LiSr3AsO6 (R-3c)

LiSr3AsO6 was modelled from LiSr3SbO6 (R-3c) by replacing Sb by As.

How was it computed?
VASP relaxed the cell in PBEsol, with PBE PAW potentials (Li_sv, O, As, Sr_sv), a 520 eV cutoff, Gaussian smearing of 0.02 eV. That geometry also served for the hybrid HSE06 (our DFT code) and r2SCAN (VASP).

Computing times, on virtual CPUs of a shared Intel Xeon (Granite Rapids) server
Method | k-points | One run
PBEsol (VASP) | 3×3×3 | not given
r2SCAN (VASP) | 3×3×3 | not given
HSE06 (our DFT code) | 2×2×2 | 67 s on 2 CPUs
One run is the wall time to compute the 22-atom cell from scratch, at fixed geometry with those k-points, plus any analysis of its bands, orbitals and charges, which differs between methods.

What does the calculation predict?
Property | Method and value
Band gap (eV) | PBEsol gives 2.97, HSE06 gives 4.76, r2SCAN gives 3.62
Formation energy (eV/atom) | PBEsol gives −2.467
Volume per atom (Å³) | PBEsol gives 12.95
Mean static permittivity | PBEsol gives 13.3
Bulk modulus (GPa) | PBEsol gives 109
Harmonic-mean electron mass (m_e) | PBEsol gives 0.447, r2SCAN gives 0.482
Harmonic-mean hole mass (m_e) | PBEsol gives 1.98, r2SCAN gives 2.03
Long-wavelength refractive index | PBEsol gives 1.95
Shear modulus (GPa) | PBEsol gives 60

In PBEsol the gap is indirect; the valence edge is mainly O p; the conduction edge is mainly As s, O p and O s.

What is known of its stability?
At 0 K, PBEsol finds no imaginary vibration at the zone centre.

Where are the atoms?
data_LiSr3AsO6
_symmetry_space_group_name_H-M 'R-3c'
_symmetry_Int_Tables_number 167
_cell_length_a 9.507
_cell_length_b 9.507
_cell_length_c 10.916
_cell_angle_alpha 90
_cell_angle_beta 90
_cell_angle_gamma 120
loop_
_atom_site_label
_atom_site_fract_x
_atom_site_fract_y
_atom_site_fract_z
Li1 0 0 0.25
O1 0.1679 0.0187 0.1017
Sr1 0 0.3547 0.25
As1 0 0 0

Sr has 8 O at 2.47 to 2.74 Å; Li has 2 As at 2.73 and 6 O at 2.22 Å.